Relaxed structures: Ag

The outermost plane of Ag on both faces of a (11-20) film of Ag was replaced by Cu, In or Au. The film has 10 atoms in its cell. They relaxed, at the in-plane lattice that an earlier step gave it.

A (11-20) film of Ag, about 7 Å thick, relaxed in PBE (VASP):
10
Lattice="4.7847 0 0 0 5.0905 0 0 0 18.874" pbc="T T F"
Ag 3.589 0.818 6.613
Ag 1.196 4.272 6.613
Ag 1.196 1.716 7.923
Ag 3.589 3.375 7.923
Ag 3.589 0.87 9.437
Ag 1.196 4.22 9.437
Ag 1.196 1.716 10.951
Ag 3.589 3.375 10.951
Ag 3.589 0.818 12.261
Ag 1.196 4.272 12.261

A (11-20) film of Ag, about 7 Å thick, with Cu for the outermost Ag, relaxed in PBE (VASP):
10
Lattice="4.7847 0 0 0 5.0905 0 0 0 18.6477" pbc="T T F"
Cu 3.589 0.69 6.773
Cu 1.196 4.4 6.773
Ag 1.196 1.759 7.682
Ag 3.589 3.332 7.682
Ag 3.589 0.899 9.324
Ag 1.196 4.191 9.324
Ag 1.196 1.759 10.966
Ag 3.589 3.332 10.966
Cu 3.589 0.69 11.875
Cu 1.196 4.4 11.875

A (11-20) film of Ag, about 7 Å thick, with In for the outermost Ag, relaxed in PBE (VASP):
10
Lattice="4.7847 0 0 0 5.0905 0 0 0 18.6477" pbc="T T F"
In 3.589 0.966 6.167
In 1.196 4.124 6.167
Ag 1.196 1.698 7.849
Ag 3.589 3.392 7.849
Ag 3.589 0.831 9.324
Ag 1.196 4.26 9.324
Ag 1.196 1.698 10.799
Ag 3.589 3.392 10.799
In 3.589 0.966 12.481
In 1.196 4.124 12.481

A (11-20) film of Ag, about 7 Å thick, with Au for the outermost Ag, relaxed in PBE (VASP):
10
Lattice="4.7847 0 0 0 5.0905 0 0 0 18.6477" pbc="T T F"
Au 3.589 0.762 6.521
Au 1.196 4.328 6.521
Ag 1.196 1.744 7.779
Ag 3.589 3.346 7.779
Ag 3.589 0.879 9.324
Ag 1.196 4.212 9.324
Ag 1.196 1.744 10.869
Ag 3.589 3.346 10.869
Au 3.589 0.762 12.126
Au 1.196 4.328 12.126
